Orthorhombic Tb6Ni2Sn from first principles

The starting structure is Materials Project mp-1105993.

VASP relaxed the atoms and the lattice in PBE, with PBE PAW potentials (Ni_pv, Sn_d, Tb_3), a 520 eV cutoff, Gaussian smearing of 0.1 eV and 4×4×4 k-points along the computed cell's own vectors. The spins are collinear and spin–orbit coupling is left out, so no moment has an orbital part. An atom's moment is the part within a sphere round it, so the atoms' moments needn't add up to the cell's.

Computing times, on virtual CPUs of a shared server
Method | k-points | Work | Runs | Total CPU time
PBE (VASP) | 4×4×4 | 1 cell of 18 atoms, relaxed | 5 | 7.9 h
A total includes any relaxation, mostly from another method's geometry, and further runs for band edges, spin states, other properties or references, whose cells and meshes can differ.

The 4f electrons of Tb are frozen in the core, as in Tb³⁺, so no computed moment includes theirs. By Hund's rules the free ion has 9 μB, from spin and orbit together, and a crystal's field can lower that. The PBE formation energy is against the pure elements, each relaxed by the same method, and has no fitted corrections. In a test on known compounds, such values lay typically 0.05 eV per atom from measured enthalpies, and over 0.18 in one case of ten. It doesn't show whether the crystal is stable against other compounds.

Net spin moment of the 18-atom cell, without the 4f electrons of Tb: PBE gives 0.00 μB
Formation energy: PBE gives −0.396 eV/atom
Volume: PBE gives 25.74 Å³ per atom

In PBE the state given has no atom with a moment of 0.1 μB or more, and no gap or one of under 0.1 eV. Its spins started with sizes of 1.5 μB on Ni. The crystal was first relaxed from a start with parallel spins, and two other patterns of signs were then tried at that geometry. Both ended with much the same moments as the first. An order that wasn't tried may lie lower. The relaxation kept the symmetry of the atoms and their starting spins. Any distortions of under 0.02 Å were then averaged out.

The crystal is orthorhombic, Immm (No. 71), with a = 9.290 Å, b = 9.781 Å, c = 10.199 Å. These and the sites are of the conventional cell, and the computed one has 18 atoms.

Element | Site | Position | Spin moment in PBE, without the 4f electrons of Tb (μB)
Ni | 4h | 0, 0.1484, 1/2 | 0.00
Ni | 4i | 0, 0, 0.1223 | 0.00
Sn | 2b | 1/2, 0, 0 | 0.00
Sn | 2d | 0, 1/2, 0 | 0.00
Tb | 8l | 0, 0.2964, 0.2679 | 0.00
Tb | 8m | 0.1905, 0, 0.3250 | 0.00
Tb | 8n | 0.2079, 0.1823, 0 | 0.00